Relaxed structures: NaSeO2F

In NaSeO2F, every Na atom was replaced by Li, Rb or Ag. Each began in the structure of NaSeO2F, and the atoms and the lattice relaxed within its symmetry.

NaSeO2F (P21/m), unstable to distortion according to a learned potential, relaxed in HSE06 (VASP):
{"group": "P2_1/m", "cell": {"a": 3.756, "b": 5.84, "c": 7.089, "beta": 93.21}, "sites": [["F", "2e", 0.2095, 0.75, 0.0077], ["Na", "2e", 0.1939, 0.75, 0.3489], ["O", "4f", 0.2839, 0.5275, 0.6827], ["Se", "2e", 0.4621, 0.75, 0.7938]]}

NaSeO2F (P21/m), unstable to distortion according to a learned potential, relaxed in PBEsol (VASP):
{"group": "P2_1/m", "cell": {"a": 3.659, "b": 5.848, "c": 7.079, "beta": 92.84}, "sites": [["F", "2e", 0.2064, 0.75, 0.0143], ["Na", "2e", 0.2001, 0.75, 0.3511], ["O", "4f", 0.2843, 0.5258, 0.6813], ["Se", "2e", 0.4712, 0.75, 0.7946]]}

NaSeO2F (P21/m), unstable to distortion according to a learned potential, relaxed in vdW-DF-cx (SIESTA):
{"group": "P2_1/m", "cell": {"a": 3.755, "b": 5.908, "c": 7.089, "beta": 93.98}, "sites": [["F", "2e", 0.1847, 0.75, 0.0195], ["Na", "2e", 0.2001, 0.75, 0.3523], ["O", "4f", 0.2899, 0.5244, 0.6769], ["Se", "2e", 0.4717, 0.75, 0.7992]]}

LiSeO2F (P21/m), relaxed in PBEsol (VASP):
{"group": "P2_1/m", "cell": {"a": 3.618, "b": 5.835, "c": 6.63, "beta": 105.83}, "sites": [["F", "2e", 0.4535, 0.75, 0.0096], ["Li", "2e", 0.1256, 0.25, 0.1234], ["O", "4f", 0.1862, 0.5249, 0.2867], ["Se", "2e", 0.4777, 0.75, 0.3088]]}

LiSeO2F (P21/m), relaxed in r2SCAN (VASP):
{"group": "P2_1/m", "cell": {"a": 3.691, "b": 5.852, "c": 6.554, "beta": 105.41}, "sites": [["F", "2e", 0.4464, 0.75, 0.9956], ["Li", "2e", 0.0131, 0.25, 0.8799], ["O", "4f", 0.0846, 0.027, 0.2777], ["Se", "2e", 0.1749, 0.75, 0.6977]]}

LiSeO2F (P21/m), relaxed in vdW-DF-cx (SIESTA):
{"group": "P2_1/m", "cell": {"a": 3.633, "b": 5.837, "c": 6.638, "beta": 105.85}, "sites": [["F", "2e", 0.4349, 0.75, 0.0063], ["Li", "2e", 0.1333, 0.25, 0.1115], ["O", "4f", 0.1708, 0.5211, 0.2979], ["Se", "2e", 0.4747, 0.75, 0.3237]]}

RbSeO2F (P21/m), relaxed in HSE06 (VASP):
{"group": "P2_1/m", "cell": {"a": 4.659, "b": 6.33, "c": 7.599, "beta": 107.74}, "sites": [["F", "2e", 0.1633, 0.75, 0.0945], ["O", "4f", 0.3504, 0.0421, 0.7088], ["Rb", "2e", 0.167, 0.25, 0.3257], ["Se", "2e", 0.4178, 0.25, 0.8432]]}

RbSeO2F (P21/m), relaxed in PBEsol (VASP):
{"group": "P2_1/m", "cell": {"a": 4.564, "b": 6.254, "c": 7.329, "beta": 107.24}, "sites": [["F", "2e", 0.1389, 0.75, 0.0891], ["O", "4f", 0.3496, 0.0366, 0.7139], ["Rb", "2e", 0.1683, 0.25, 0.3259], ["Se", "2e", 0.4226, 0.25, 0.8549]]}

RbSeO2F (P21/m), relaxed in vdW-DF-cx (SIESTA):
{"group": "P2_1/m", "cell": {"a": 4.662, "b": 6.195, "c": 7.274, "beta": 107.9}, "sites": [["F", "2e", 0.1227, 0.75, 0.1013], ["O", "4f", 0.3421, 0.0295, 0.704], ["Rb", "2e", 0.1654, 0.25, 0.315], ["Se", "2e", 0.4221, 0.25, 0.8494]]}

AgSeO2F (P21/m), unstable to distortion according to a learned potential, relaxed in HSE06 (VASP):
{"group": "P2_1/m", "cell": {"a": 3.872, "b": 5.704, "c": 7.692, "beta": 95.97}, "sites": [["Ag", "2e", 0.187, 0.75, 0.3667], ["F", "2e", 0.2359, 0.75, 0.9729], ["O", "4f", 0.3132, 0.5214, 0.6788], ["Se", "2e", 0.4854, 0.75, 0.7878]]}

AgSeO2F (P21/m), unstable to distortion according to a learned potential, relaxed in PBEsol (VASP):
{"group": "P2_1/m", "cell": {"a": 3.749, "b": 5.586, "c": 7.441, "beta": 94.81}, "sites": [["Ag", "2e", 0.1888, 0.75, 0.3673], ["F", "2e", 0.234, 0.75, 0.9901], ["O", "4f", 0.3084, 0.5141, 0.6762], ["Se", "2e", 0.494, 0.75, 0.7896]]}

AgSeO2F (P21/m), unstable to distortion according to a learned potential, relaxed in r2SCAN (VASP):
{"group": "P2_1/m", "cell": {"a": 3.794, "b": 5.666, "c": 7.295, "beta": 93.5}, "sites": [["Ag", "2e", 0.1828, 0.75, 0.368], ["F", "2e", 0.2275, 0.75, 0.9996], ["O", "4f", 0.3099, 0.5191, 0.6831], ["Se", "2e", 0.4894, 0.75, 0.7955]]}

AgSeO2F (P21/m), unstable to distortion according to a learned potential, relaxed in vdW-DF-cx (SIESTA):
{"group": "P2_1/m", "cell": {"a": 3.792, "b": 5.692, "c": 7.227, "beta": 94.37}, "sites": [["Ag", "2e", 0.1799, 0.75, 0.3724], ["F", "2e", 0.2015, 0.75, 0.0135], ["O", "4f", 0.3196, 0.5161, 0.6773], ["Se", "2e", 0.4992, 0.75, 0.8043]]}

AgSeO2F (P21/m), held on the lattice of NaSeO2F, relaxed in HSE06 (VASP):
{"group": "P2_1/m", "cell": {"a": 3.756, "b": 5.84, "c": 7.087, "beta": 93.22}, "sites": [["Ag", "2e", 0.1803, 0.75, 0.3693], ["F", "2e", 0.2208, 0.75, 0.0044], ["O", "4f", 0.3095, 0.5273, 0.6862], ["Se", "2e", 0.4877, 0.75, 0.7993]]}

AgSeO2F (P21/m), held on the lattice of NaSeO2F, relaxed in PBEsol (VASP):
{"group": "P2_1/m", "cell": {"a": 3.66, "b": 5.848, "c": 7.079, "beta": 92.84}, "sites": [["Ag", "2e", 0.1907, 0.75, 0.3685], ["F", "2e", 0.2227, 0.75, 0.0092], ["O", "4f", 0.2998, 0.524, 0.6797], ["Se", "2e", 0.4919, 0.75, 0.7933]]}

AgSeO2F (P21/m), held on the lattice of NaSeO2F, relaxed in r2SCAN (VASP):
{"group": "P2_1/m", "cell": {"a": 3.672, "b": 5.778, "c": 6.969, "beta": 92.63}, "sites": [["Ag", "2e", 0.1687, 0.75, 0.3767], ["F", "2e", 0.2243, 0.75, 0.0172], ["O", "4f", 0.317, 0.5243, 0.6883], ["Se", "2e", 0.4958, 0.25, 0.1958]]}

AgSeO2F (P21/m), held on the lattice of NaSeO2F, relaxed in vdW-DF-cx (SIESTA):
{"group": "P2_1/m", "cell": {"a": 3.752, "b": 5.908, "c": 7.09, "beta": 93.94}, "sites": [["Ag", "2e", 0.1816, 0.75, 0.3714], ["F", "2e", 0.1952, 0.75, 0.0192], ["O", "4f", 0.315, 0.5237, 0.6776], ["Se", "2e", 0.4978, 0.75, 0.8046]]}
